Cubic BaSrSbVO6 from first principles

This crystal was built from Ba2BiVO6 (I4/m; itself made from SrTiO3 by substitution) by replacing Bi by Sb, then replacing 50% of the Ba by Sr in an ordered pattern.

We optimised the atoms and lattice with plane-wave PBEsol in VASP, keeping the symmetry. We then ran PBE+U (GPAW; U = 3.25 eV on V 3d) on the result. For comparison we relaxed it with the machine-learned potential PET-OMat-S.

Computing times, on virtual CPUs of a shared server
Method | k-points | One run
PBEsol (VASP) | 8×8×8 | 4 min on 1 CPU
r2SCAN (VASP) | 8×8×8 | 3.7 min on 4 CPUs
PET-OMat-S | n/a | under 1 s on 1 CPU
One run is the wall time to compute the 10-atom cell from scratch, at fixed geometry with those k-points, plus any analysis of its bands, orbitals and charges, which differs between methods.

The density of states is a broadened average over interpolated bands, and can be 20% or more from the value at the Fermi level itself. The orbitals' densities at the program's own Fermi level add up to more than the PBEsol density of states. Two such values in three are over 10% too low, and some by half. PBEsol often misses the gap of magnetic compounds like this one. Bulk BaSrSbVO6 was computed with parallel spins. At its relaxed geometry under PBEsol, one antiparallel start ends about 85 meV per magnetic atom higher, and no other order was tried.

data_BaSrSbVO6
_symmetry_space_group_name_H-M 'F-43m'
_symmetry_Int_Tables_number 216
_cell_length_a 8.003
_cell_length_b 8.003
_cell_length_c 8.003
_cell_angle_alpha 90
_cell_angle_beta 90
_cell_angle_gamma 90
loop_
_atom_site_label
_atom_site_fract_x
_atom_site_fract_y
_atom_site_fract_z
O1 0 0 0.2507
V1 0 0 0
Sr1 0.25 0.25 0.25
Ba1 0.25 0.25 0.75
Sb1 0 0 0.5

Property | Method and value
Formation energy (eV/atom) | PBEsol gives −2.402
Spin moment per atom (μB) | PBEsol gives 0.20, PBE+U gives 0.20
Volume per atom (Å³) | PBEsol gives 12.81, PET-OMat-S gives 13.47
Bulk modulus (GPa) | PET-OMat-S gives 152
Density of states within 0.4 eV of E_F (states/eV per atom) | PBEsol gives 0.39, PBE+U gives 0.32

It has no band gap in PBEsol, and the states at the Fermi level are mainly V d.

At 0 K, PET-OMat-S finds it unstable, with imaginary vibration at the zone centre (down to 75i cm⁻¹).